Relaxed structures: Ge5Si3

In Ge5Si3, every Ge atom was replaced by C, Sn or Pb. Each began in the structure of Ge5Si3, and the atoms and the lattice relaxed within its symmetry.

C5Si3 (P3m1), unstable to distortion according to a learned potential, relaxed in PBEsol (GPAW):
{"group": "P3m1", "cell": {"a": 2.648, "c": 11.941}, "sites": [["C", "1a", 0, 0, 0.4097], ["C", "1a", 0, 0, 0.5388], ["C", "1b", "1/3", "2/3", 0.5796], ["C", "1c", "2/3", "1/3", 0.2397], ["C", "1c", "2/3", "1/3", 0.366], ["Si", "1a", 0, 0, 0.1596], ["Si", "1a", 0, 0, 0.9612], ["Si", "1b", "1/3", "2/3", 0.7454]]}
